Crystal record: Rh3Cu3Ni2 (Amm2)

This crystal was derived from Ir3Ni5 (Cmmm) by replacing Ir by Rh, then replacing 60% of the Ni by Cu in an ordered pattern.

How was it computed?
The geometry is from PBEsol (VASP, 500 eV cutoff) under symmetry constraints. Single-point runs followed with rMS-RPBEl (VASP). Values from the machine-learned potential SevenNet-l3i5 and r2SCAN (VASP) follow a separate relaxation.

Computing times, on virtual CPUs of a shared Intel Xeon server
Method | k-points | One run
PBEsol (VASP) | 8×8×11 | 3.7 min on 8 CPUs
r2SCAN (VASP) | 8×8×11 | 6.6 min on 16 CPUs
rMS-RPBEl (VASP) | 8×8×11 | 6.8 min on 16 CPUs
SevenNet-l3i5 | n/a | under 1 s on 1 CPU
One run is the wall time to compute the 8-atom cell from scratch, at fixed geometry with those k-points, plus any analysis of its bands, orbitals and charges, which differs between methods.

rMS-RPBEl is a regularised meta-GGA “made simple”, meant for molecules on metals. The density of states is a broadened average over interpolated bands, and can be 20% or more from the value at the Fermi level itself. The spins were started parallel, and another order may lie lower.

What does the calculation predict?
Formation energy (eV/atom): PBEsol gives 0.117, SevenNet-l3i5 gives 0.068
Spin moment per atom (μB): PBEsol gives 0.14, r2SCAN gives 0.50, rMS-RPBEl gives 0.39
Volume per atom (Å³): PBEsol gives 12.06, SevenNet-l3i5 gives 12.63
Bulk modulus (GPa): SevenNet-l3i5 gives 186
Density of states within 0.4 eV of E_F (states/eV per atom): PBEsol gives 1.47, r2SCAN gives 1.07, rMS-RPBEl gives 1.20

It has no band gap in PBEsol, and the states at the Fermi level are mainly Rh d and Ni d.

What is known of its stability?
At 0 K, SevenNet-l3i5 finds no imaginary vibration in a supercell of 64 atoms. In PBEsol it is unstable against its elements.

Where are the atoms?
Orthorhombic, Amm2 (No. 38), with a = 3.638 Å, b = 7.262 Å, c = 7.303 Å
Ni 2a (0, 0, 0.009), 2b (1/2, 0, 0.247)
Cu 4d (0, 0.254, 0.250), 2b (1/2, 0, 0.753)
Rh 2a (0, 0, 0.491), 4e (1/2, 0.245, 0.000)